Relaxed structures: AlBNAs

Biaxial strain was applied to AlBNAs in the (0001) plane. Positive strain is tensile. Indices refer to the conventional cell of the ordered crystal (P-6m2). The atoms and the rest of the lattice relaxed, so that the only stress is the imposed one.

AlBNAs (P-6m2), -0.5% biaxial strain in the (0001) plane, relaxed in PBE+D3(BJ) (VASP):
{"group": "P-6m2", "cell": {"a": 3.24, "c": 6.625}, "sites": [["Al", "1d", "1/3", "2/3", 0.5], ["As", "1c", "1/3", "2/3", 0], ["B", "1a", 0, 0, 0], ["N", "1f", "2/3", "1/3", 0.5]]}

AlBNAs (P-6m2), +0.5% biaxial strain in the (0001) plane, relaxed in PBE+D3(BJ) (VASP):
{"group": "P-6m2", "cell": {"a": 3.273, "c": 6.606}, "sites": [["Al", "1d", "1/3", "2/3", 0.5], ["As", "1c", "1/3", "2/3", 0], ["B", "1a", 0, 0, 0], ["N", "1f", "2/3", "1/3", 0.5]]}

AlBNAs (P-6m2), +1% biaxial strain in the (0001) plane, relaxed in PBE+D3(BJ) (VASP):
{"group": "P-6m2", "cell": {"a": 3.289, "c": 6.596}, "sites": [["Al", "1d", "1/3", "2/3", 0.5], ["As", "1c", "1/3", "2/3", 0], ["B", "1a", 0, 0, 0], ["N", "1f", "2/3", "1/3", 0.5]]}

AlBNAs (P-6m2), +1% biaxial strain in the (0001) plane, other dimensions held, relaxed in PBE+D3(BJ) (VASP):
{"group": "P-6m2", "cell": {"a": 3.289, "c": 6.616}, "sites": [["Al", "1d", "1/3", "2/3", 0.5], ["As", "1c", "1/3", "2/3", 0], ["B", "1a", 0, 0, 0], ["N", "1f", "2/3", "1/3", 0.5]]}
